Relaxed structures: Sc2TeSe

One point defect at a time was put into Sc2TeSe: Te vacancy; Se interstitial; Te interstitial. The perfect cell has 28 atoms. Its lattice was held, and the atoms relaxed.

Sc2TeSe (R-3m), relaxed in r2SCAN:
{"group": "R-3m", "cell": {"a": 4.001, "c": 19.776}, "sites": [["Sc", "6c", 0, 0, 0.2366], ["Se", "3b", 0, 0, 0.5], ["Te", "3a", 0, 0, 0]]}

Sc2TeSe (R-3m), relaxed in PBEsol:
{"group": "R-3m", "cell": {"a": 3.943, "c": 19.582}, "sites": [["Sc", "6c", 0, 0, 0.2366], ["Se", "3b", 0, 0, 0.5], ["Te", "3a", 0, 0, 0]]}

A neutral Te vacancy in Sc2TeSe (R-3m), 28-atom cell, relaxed in r2SCAN:
{"group": "R-3", "cell": {"a": 10.586, "c": 19.776}, "sites": [["Sc", "6c", 0, 0, 0.2347], ["Sc", "18f", 0.0413, 0.8121, 0.9051], ["Sc", "18f", 0.0524, 0.8153, 0.4293], ["Se", "3b", 0, 0, 0.5], ["Se", "18f", 0.0423, 0.8018, 0.1666], ["Te", "18f", 0.0528, 0.8104, 0.6678]]}

A neutral Te vacancy in Sc2TeSe (R-3m), 28-atom cell, relaxed in PBEsol:
{"group": "R-3", "cell": {"a": 10.431, "c": 19.582}, "sites": [["Sc", "6c", 0, 0, 0.2358], ["Sc", "18f", 0.0423, 0.2341, 0.9048], ["Sc", "18f", 0.0525, 0.2381, 0.4293], ["Se", "3b", 0, 0, 0.5], ["Se", "18f", 0.0429, 0.2389, 0.1658], ["Te", "18f", 0.052, 0.2414, 0.6676]]}

A neutral Se interstitial in Sc2TeSe (R-3m), 28-atom cell, relaxed in r2SCAN:
29
Lattice="-2.0006 5.7752 -6.592 -6.0017 1.155 6.592 4.0012 4.6201 6.592" pbc="T T T"
Sc -1.966 5.696 -1.931
Te -1.943 3.355 0.01
Te -0.072 6.682 0.024
Te -3.79 6.987 0.002
Se 0.967 9.626 0.373
Sc -3.969 4.697 1.784
Sc -2.195 1.031 1.914
Sc 0.023 4.543 1.982
Sc 1.931 7.8 2.002
Sc -1.956 8.151 1.967
Sc -5.695 8.359 1.973
Se -6.028 5.939 3.042
Se -0.092 2.148 3.148
Se -4.031 2.435 3.159
Se -2.006 5.785 3.292
Se 0.079 9.081 3.41
Se 2.022 5.641 3.522
Se -3.873 9.437 3.495
Sc -5.944 3.769 4.508
Sc -2.036 3.425 4.623
Sc -4.038 7.007 4.621
Sc -1.714 10.499 4.614
Sc 1.718 3.24 4.708
Sc -0.037 6.84 4.809
Te -5.118 1.821 6.292
Te -0.224 4.581 6.596
Te -3.941 4.839 6.565
Te -2.049 8.205 6.562
Sc -2.038 5.862 8.518

A neutral Se interstitial in Sc2TeSe (R-3m), 28-atom cell, relaxed in PBEsol:
29
Lattice="-1.9713 5.6907 -6.5274 -5.9139 1.1381 6.5274 3.9426 4.5525 6.5274" pbc="T T T"
Sc -1.928 5.608 -1.924
Te -1.896 3.313 0.014
Te -0.073 6.572 0.032
Te -3.726 6.892 -0.002
Se 0.947 9.456 0.365
Sc -3.904 4.619 1.756
Sc -2.179 1.017 1.875
Sc -5.58 8.266 1.943
Sc 0.034 4.486 1.985
Sc 1.905 7.65 1.992
Sc -1.94 8.031 1.961
Se -5.947 5.866 2.96
Se -0.096 2.099 3.084
Se -3.978 2.395 3.142
Se -1.976 5.701 3.261
Se 0.085 8.951 3.358
Se 2.003 5.543 3.539
Se -3.812 9.32 3.499
Sc -5.856 3.747 4.455
Sc -2.002 3.376 4.567
Sc -3.99 6.897 4.555
Sc -1.664 10.344 4.586
Sc 1.662 3.164 4.671
Sc -0.039 6.753 4.774
Te -5.046 1.813 6.236
Te -0.233 4.508 6.536
Te -3.889 4.778 6.493
Te -2.035 8.084 6.491
Sc -2.016 5.781 8.443

A neutral Te interstitial in Sc2TeSe (R-3m), 28-atom cell, relaxed in r2SCAN:
29
Lattice="-2.0006 5.7752 -6.592 -6.0017 1.155 6.592 4.0012 4.6201 6.592" pbc="T T T"
Sc -1.582 5.936 -1.671
Te -4.188 6.827 -0.27
Te -1.854 3.712 0.124
Te 0.146 7.016 0.259
Sc -2.456 7.883 1.623
Sc -2.149 1.634 1.819
Sc -3.926 4.683 1.829
Sc -6.087 8.079 1.786
Sc 0.051 4.568 2.016
Te -0.955 9.708 2.951
Se -0.046 2.232 3.321
Se 2.159 5.548 3.251
Se -2.015 5.836 3.273
Se -5.775 5.889 3.256
Se -4.204 9.174 3.286
Se -4.176 2.521 3.368
Se 1.28 8.552 3.764
Sc -2.053 3.52 4.633
Sc -6.216 3.643 4.698
Sc 0.083 6.492 4.71
Sc 1.905 3.347 4.755
Sc -3.95 6.993 4.82
Sc -2.551 10.665 4.88
Te -1.717 8.03 6.379
Te -0.1 4.451 6.514
Te -4.018 4.631 6.586
Te 3.701 4.682 6.808
Sc -3.489 9.017 8.268
Sc -1.836 5.673 8.435

A neutral Te interstitial in Sc2TeSe (R-3m), 28-atom cell, relaxed in PBEsol:
29
Lattice="-1.9713 5.6907 -6.5274 -5.9139 1.1381 6.5274 3.9426 4.5525 6.5274" pbc="T T T"
Sc -1.529 5.905 -1.641
Te -4.142 6.675 -0.334
Te -1.831 3.67 0.054
Te 0.162 6.956 0.29
Sc -2.448 7.704 1.557
Sc -2.176 1.631 1.747
Sc -5.953 7.881 1.733
Sc -3.853 4.624 1.82
Sc 0.055 4.525 1.97
Te -0.993 9.555 2.89
Se -0.043 2.194 3.225
Se 2.124 5.509 3.231
Se -4.148 9.054 3.21
Se -4.089 2.461 3.33
Se -5.701 5.736 3.293
Se -1.943 5.777 3.287
Se 1.164 8.543 3.706
Sc -2.014 3.458 4.585
Sc 1.871 3.322 4.698
Sc -6.028 3.46 4.75
Sc 0.181 6.42 4.742
Sc -3.911 6.918 4.778
Sc -2.575 10.493 4.847
Te -1.679 7.944 6.299
Te -0.113 4.363 6.475
Te -3.939 4.563 6.533
Te 3.608 4.578 6.793
Sc -3.405 8.866 8.245
Sc -1.846 5.659 8.326
